Relaxed structures: BeZnTe2

In BeZnTe2, every Zn atom was replaced by Ca or Mn. Each began in the structure of BeZnTe2, and the atoms and the lattice relaxed within its symmetry.

BeZnTe2 (I-42d), relaxed in PBEsol (VASP):
{"group": "I-42d", "cell": {"a": 5.854, "c": 11.602}, "sites": [["Be", "4b", 0, 0, 0.5], ["Te", "8d", 0.223, 0.75, 0.625], ["Zn", "4a", 0, 0, 0]]}

BeCaTe2 (I-42d), unstable to distortion according to a learned potential, relaxed in PBEsol (VASP) (doubtful: it relaxed to a cell whose proportions differ from the given one's by over 8%):
{"group": "I-42d", "cell": {"a": 7.123, "c": 8.576}, "sites": [["Be", "4b", 0, 0, 0.5], ["Ca", "4a", 0, 0, 0], ["Te", "8d", 0.176, 0.75, 0.625]]}

BeCaTe2 (I-42d), unstable to distortion according to a learned potential, relaxed in r2SCAN (VASP):
{"group": "I-42d", "cell": {"a": 7.103, "c": 9.179}, "sites": [["Be", "4b", 0, 0, 0.5], ["Ca", "4a", 0, 0, 0], ["Te", "8d", 0.1762, 0.75, 0.625]]}

BeMnTe2 (I-42d), spin-polarized, not the ground state, relaxed in PBEsol (VASP):
{"group": "I-42d", "cell": {"a": 5.992, "c": 11.545}, "sites": [["Be", "4b", 0, 0, 0.5], ["Mn", "4a", 0, 0, 0], ["Te", "8d", 0.2145, 0.75, 0.625]]}

BeMnTe2 (I-42d), spin-polarized, not the ground state, relaxed in r2SCAN (VASP):
{"group": "I-42d", "cell": {"a": 6.078, "c": 11.711}, "sites": [["Be", "4b", 0, 0, 0.5], ["Mn", "4a", 0, 0, 0], ["Te", "8d", 0.2119, 0.75, 0.625]]}

BeMnTe2 (I-42d), held on the lattice of BeZnTe2, spin-polarized, relaxed in HSE06 (VASP):
{"group": "I-42d", "cell": {"a": 5.903, "c": 11.672}, "sites": [["Be", "4b", 0, 0, 0.5], ["Mn", "4a", 0, 0, 0], ["Te", "8d", 0.2073, 0.75, 0.625]]}

BeMnTe2 (I-42d), held on the lattice of BeZnTe2, spin-polarized, relaxed in PBEsol (VASP):
{"group": "I-42d", "cell": {"a": 5.854, "c": 11.602}, "sites": [["Be", "4b", 0, 0, 0.5], ["Mn", "4a", 0, 0, 0], ["Te", "8d", 0.2143, 0.75, 0.625]]}

BeMnTe2 (I-42d), held on the lattice of BeZnTe2, spin-polarized, relaxed in r2SCAN (VASP):
{"group": "I-42d", "cell": {"a": 5.901, "c": 11.701}, "sites": [["Be", "4b", 0, 0, 0.5], ["Mn", "4a", 0, 0, 0], ["Te", "8d", 0.2115, 0.75, 0.625]]}
